Relaxed structures: La5YO9

Biaxial strain was applied to La5YO9 in the (0001) plane. Positive strain is tensile. The atoms and the rest of the lattice relaxed, so that the only stress is the imposed one.

La5YO9 (P3m1), -2.4% biaxial strain in the (0001) plane, relaxed in PBE (VASP):
{"group": "P3m1", "cell": {"a": 3.805, "c": 18.916}, "sites": [["La", "1b", "1/3", "2/3", 0.0803], ["La", "1b", "1/3", "2/3", 0.4206], ["La", "1c", "2/3", "1/3", 0.2526], ["La", "1c", "2/3", "1/3", 0.5929], ["La", "1c", "2/3", "1/3", 0.9124], ["O", "1a", 0, 0, 0.3337], ["O", "1a", 0, 0, 0.6726], ["O", "1a", 0, 0, 0.9934], ["O", "1b", "1/3", "2/3", 0.2126], ["O", "1b", "1/3", "2/3", 0.5528], ["O", "1b", "1/3", "2/3", 0.8723], ["O", "1c", "2/3", "1/3", 0.1164], ["O", "1c", "2/3", "1/3", 0.4567], ["O", "1c", "2/3", "1/3", 0.7791], ["Y", "1b", "1/3", "2/3", 0.7517]]}

La5YO9 (P3m1), -1.2% biaxial strain in the (0001) plane, relaxed in PBE (VASP):
{"group": "P3m1", "cell": {"a": 3.852, "c": 18.653}, "sites": [["La", "1b", "1/3", "2/3", 0.0806], ["La", "1b", "1/3", "2/3", 0.4208], ["La", "1c", "2/3", "1/3", 0.2526], ["La", "1c", "2/3", "1/3", 0.5929], ["La", "1c", "2/3", "1/3", 0.9124], ["O", "1a", 0, 0, 0.3336], ["O", "1a", 0, 0, 0.6724], ["O", "1a", 0, 0, 0.9933], ["O", "1b", "1/3", "2/3", 0.2131], ["O", "1b", "1/3", "2/3", 0.5534], ["O", "1b", "1/3", "2/3", 0.8727], ["O", "1c", "2/3", "1/3", 0.1159], ["O", "1c", "2/3", "1/3", 0.4562], ["O", "1c", "2/3", "1/3", 0.7785], ["Y", "1b", "1/3", "2/3", 0.7517]]}

La5YO9 (P3m1), +1.2% biaxial strain in the (0001) plane, relaxed in PBE (VASP):
{"group": "P3m1", "cell": {"a": 3.945, "c": 18.128}, "sites": [["La", "1b", "1/3", "2/3", 0.0807], ["La", "1b", "1/3", "2/3", 0.4211], ["La", "1c", "2/3", "1/3", 0.2527], ["La", "1c", "2/3", "1/3", 0.5932], ["La", "1c", "2/3", "1/3", 0.9123], ["O", "1a", 0, 0, 0.3335], ["O", "1a", 0, 0, 0.6722], ["O", "1a", 0, 0, 0.993], ["O", "1b", "1/3", "2/3", 0.2142], ["O", "1b", "1/3", "2/3", 0.5547], ["O", "1b", "1/3", "2/3", 0.8737], ["O", "1c", "2/3", "1/3", 0.115], ["O", "1c", "2/3", "1/3", 0.4552], ["O", "1c", "2/3", "1/3", 0.7772], ["Y", "1b", "1/3", "2/3", 0.7513]]}

La5YO9 (P3m1), +2.4% biaxial strain in the (0001) plane, relaxed in PBE (VASP):
{"group": "P3m1", "cell": {"a": 3.992, "c": 17.862}, "sites": [["La", "1b", "1/3", "2/3", 0.0806], ["La", "1b", "1/3", "2/3", 0.4211], ["La", "1c", "2/3", "1/3", 0.2529], ["La", "1c", "2/3", "1/3", 0.5935], ["La", "1c", "2/3", "1/3", 0.9122], ["O", "1a", 0, 0, 0.3336], ["O", "1a", 0, 0, 0.6721], ["O", "1a", 0, 0, 0.9929], ["O", "1b", "1/3", "2/3", 0.2148], ["O", "1b", "1/3", "2/3", 0.5556], ["O", "1b", "1/3", "2/3", 0.8741], ["O", "1c", "2/3", "1/3", 0.1145], ["O", "1c", "2/3", "1/3", 0.4548], ["O", "1c", "2/3", "1/3", 0.7764], ["Y", "1b", "1/3", "2/3", 0.7509]]}

La5YO9 (P3m1), +2.4% biaxial strain in the (0001) plane, other dimensions held, relaxed in PBE (VASP):
{"group": "P3m1", "cell": {"a": 3.992, "c": 18.394}, "sites": [["La", "1b", "1/3", "2/3", 0.0818], ["La", "1b", "1/3", "2/3", 0.4222], ["La", "1c", "2/3", "1/3", 0.2521], ["La", "1c", "2/3", "1/3", 0.5926], ["La", "1c", "2/3", "1/3", 0.9118], ["O", "1a", 0, 0, 0.333], ["O", "1a", 0, 0, 0.6716], ["O", "1a", 0, 0, 0.9925], ["O", "1b", "1/3", "2/3", 0.2138], ["O", "1b", "1/3", "2/3", 0.5544], ["O", "1b", "1/3", "2/3", 0.8733], ["O", "1c", "2/3", "1/3", 0.1151], ["O", "1c", "2/3", "1/3", 0.4554], ["O", "1c", "2/3", "1/3", 0.7779], ["Y", "1b", "1/3", "2/3", 0.7525]]}
